Relaxed structures: Ga3B2As5

In Ga3B2As5, every Ga atom was replaced by Al or In. Each began in the structure of Ga3B2As5, and the atoms and the lattice relaxed within its symmetry.

Ga3B2As5 (R3m), relaxed in optB86b-vdW (VASP):
{"group": "R3m", "cell": {"a": 3.783, "c": 46.878}, "sites": [["As", "3a", 0, 0, 0.1416], ["As", "3a", 0, 0, 0.359], ["As", "3a", 0, 0, 0.5477], ["As", "3a", 0, 0, 0.7504], ["As", "3a", 0, 0, 0.9535], ["B", "3a", 0, 0, 0.4035], ["B", "3a", 0, 0, 0.7948], ["Ga", "3a", 0, 0, 0.0055], ["Ga", "3a", 0, 0, 0.1941], ["Ga", "3a", 0, 0, 0.5998]]}

Ga3B2As5 (R3m), relaxed in LDA (CP2K):
{"group": "R3m", "cell": {"a": 3.726, "c": 46.183}, "sites": [["As", "3a", 0, 0, 0.0465], ["As", "3a", 0, 0, 0.2495], ["As", "3a", 0, 0, 0.4523], ["As", "3a", 0, 0, 0.6409], ["As", "3a", 0, 0, 0.8585], ["B", "3a", 0, 0, 0.2052], ["B", "3a", 0, 0, 0.5965], ["Ga", "3a", 0, 0, 0.4002], ["Ga", "3a", 0, 0, 0.806], ["Ga", "3a", 0, 0, 0.9945]]}

Al3B2As5 (R3m), relaxed in r2SCAN (our DFT code):
{"group": "R3m", "cell": {"a": 3.766, "c": 46.856}, "sites": [["Al", "3a", 0, 0, 0.4001], ["Al", "3a", 0, 0, 0.8057], ["Al", "3a", 0, 0, 0.9946], ["As", "3a", 0, 0, 0.0465], ["As", "3a", 0, 0, 0.2495], ["As", "3a", 0, 0, 0.4521], ["As", "3a", 0, 0, 0.641], ["As", "3a", 0, 0, 0.8583], ["B", "3a", 0, 0, 0.2055], ["B", "3a", 0, 0, 0.5966]]}

Al3B2As5 (R3m), relaxed in PBEsol (our DFT code):
{"group": "R3m", "cell": {"a": 3.747, "c": 46.902}, "sites": [["Al", "3a", 0, 0, 0.0055], ["Al", "3a", 0, 0, 0.1938], ["Al", "3a", 0, 0, 0.5997], ["As", "3a", 0, 0, 0.1412], ["As", "3a", 0, 0, 0.3595], ["As", "3a", 0, 0, 0.5478], ["As", "3a", 0, 0, 0.7505], ["As", "3a", 0, 0, 0.9537], ["B", "3a", 0, 0, 0.4037], ["B", "3a", 0, 0, 0.7944]]}

Al3B2As5 (R3m), relaxed in optB86b-vdW (VASP):
{"group": "R3m", "cell": {"a": 3.781, "c": 47.137}, "sites": [["Al", "3a", 0, 0, 0.0055], ["Al", "3a", 0, 0, 0.194], ["Al", "3a", 0, 0, 0.5998], ["As", "3a", 0, 0, 0.1415], ["As", "3a", 0, 0, 0.3592], ["As", "3a", 0, 0, 0.5479], ["As", "3a", 0, 0, 0.7505], ["As", "3a", 0, 0, 0.9536], ["B", "3a", 0, 0, 0.4036], ["B", "3a", 0, 0, 0.7945]]}

Al3B2As5 (R3m), relaxed in LDA (CP2K):
{"group": "R3m", "cell": {"a": 3.722, "c": 46.459}, "sites": [["Al", "3a", 0, 0, 0.0055], ["Al", "3a", 0, 0, 0.1939], ["Al", "3a", 0, 0, 0.5998], ["As", "3a", 0, 0, 0.1414], ["As", "3a", 0, 0, 0.3593], ["As", "3a", 0, 0, 0.5478], ["As", "3a", 0, 0, 0.7505], ["As", "3a", 0, 0, 0.9536], ["B", "3a", 0, 0, 0.4037], ["B", "3a", 0, 0, 0.7945]]}

In3B2As5 (R3m), relaxed in r2SCAN (our DFT code):
{"group": "R3m", "cell": {"a": 3.953, "c": 49.661}, "sites": [["As", "3a", 0, 0, 0.138], ["As", "3a", 0, 0, 0.3635], ["As", "3a", 0, 0, 0.5471], ["As", "3a", 0, 0, 0.7509], ["As", "3a", 0, 0, 0.9554], ["B", "3a", 0, 0, 0.4049], ["B", "3a", 0, 0, 0.7923], ["In", "3a", 0, 0, 0.0076], ["In", "3a", 0, 0, 0.1909], ["In", "3a", 0, 0, 0.5993]]}

In3B2As5 (R3m), relaxed in optB86b-vdW (VASP):
{"group": "R3m", "cell": {"a": 3.96, "c": 50.026}, "sites": [["As", "3a", 0, 0, 0.1377], ["As", "3a", 0, 0, 0.3638], ["As", "3a", 0, 0, 0.547], ["As", "3a", 0, 0, 0.7509], ["As", "3a", 0, 0, 0.9556], ["B", "3a", 0, 0, 0.4052], ["B", "3a", 0, 0, 0.7924], ["In", "3a", 0, 0, 0.0077], ["In", "3a", 0, 0, 0.1905], ["In", "3a", 0, 0, 0.5991]]}

In3B2As5 (R3m), relaxed in LDA (CP2K):
{"group": "R3m", "cell": {"a": 3.901, "c": 49.234}, "sites": [["As", "3a", 0, 0, 0.1376], ["As", "3a", 0, 0, 0.3639], ["As", "3a", 0, 0, 0.547], ["As", "3a", 0, 0, 0.7509], ["As", "3a", 0, 0, 0.9556], ["B", "3a", 0, 0, 0.4053], ["B", "3a", 0, 0, 0.7924], ["In", "3a", 0, 0, 0.0077], ["In", "3a", 0, 0, 0.1905], ["In", "3a", 0, 0, 0.5991]]}

Al3B2As5 (R3m), held on the lattice of Ga3B2As5, relaxed in r2SCAN (our DFT code):
{"group": "R3m", "cell": {"a": 3.764, "c": 46.563}, "sites": [["Al", "3a", 0, 0, 0.0054], ["Al", "3a", 0, 0, 0.1943], ["Al", "3a", 0, 0, 0.5999], ["As", "3a", 0, 0, 0.1417], ["As", "3a", 0, 0, 0.3589], ["As", "3a", 0, 0, 0.5479], ["As", "3a", 0, 0, 0.7505], ["As", "3a", 0, 0, 0.9534], ["B", "3a", 0, 0, 0.4034], ["B", "3a", 0, 0, 0.7946]]}

Al3B2As5 (R3m), held on the lattice of Ga3B2As5, relaxed in PBEsol (our DFT code):
{"group": "R3m", "cell": {"a": 3.749, "c": 46.515}, "sites": [["Al", "3a", 0, 0, 0.4003], ["Al", "3a", 0, 0, 0.8061], ["Al", "3a", 0, 0, 0.9945], ["As", "3a", 0, 0, 0.0464], ["As", "3a", 0, 0, 0.2495], ["As", "3a", 0, 0, 0.4522], ["As", "3a", 0, 0, 0.6406], ["As", "3a", 0, 0, 0.8588], ["B", "3a", 0, 0, 0.2054], ["B", "3a", 0, 0, 0.5962]]}

Al3B2As5 (R3m), held on the lattice of Ga3B2As5, relaxed in optB86b-vdW (VASP):
{"group": "R3m", "cell": {"a": 3.783, "c": 46.879}, "sites": [["Al", "3a", 0, 0, 0.4002], ["Al", "3a", 0, 0, 0.8059], ["Al", "3a", 0, 0, 0.9945], ["As", "3a", 0, 0, 0.0465], ["As", "3a", 0, 0, 0.2495], ["As", "3a", 0, 0, 0.4522], ["As", "3a", 0, 0, 0.6409], ["As", "3a", 0, 0, 0.8585], ["B", "3a", 0, 0, 0.2054], ["B", "3a", 0, 0, 0.5964]]}

Al3B2As5 (R3m), held on the lattice of Ga3B2As5, relaxed in LDA (CP2K):
{"group": "R3m", "cell": {"a": 3.726, "c": 46.181}, "sites": [["Al", "3a", 0, 0, 0.4002], ["Al", "3a", 0, 0, 0.806], ["Al", "3a", 0, 0, 0.9945], ["As", "3a", 0, 0, 0.0465], ["As", "3a", 0, 0, 0.2495], ["As", "3a", 0, 0, 0.4523], ["As", "3a", 0, 0, 0.6408], ["As", "3a", 0, 0, 0.8586], ["B", "3a", 0, 0, 0.2054], ["B", "3a", 0, 0, 0.5963]]}
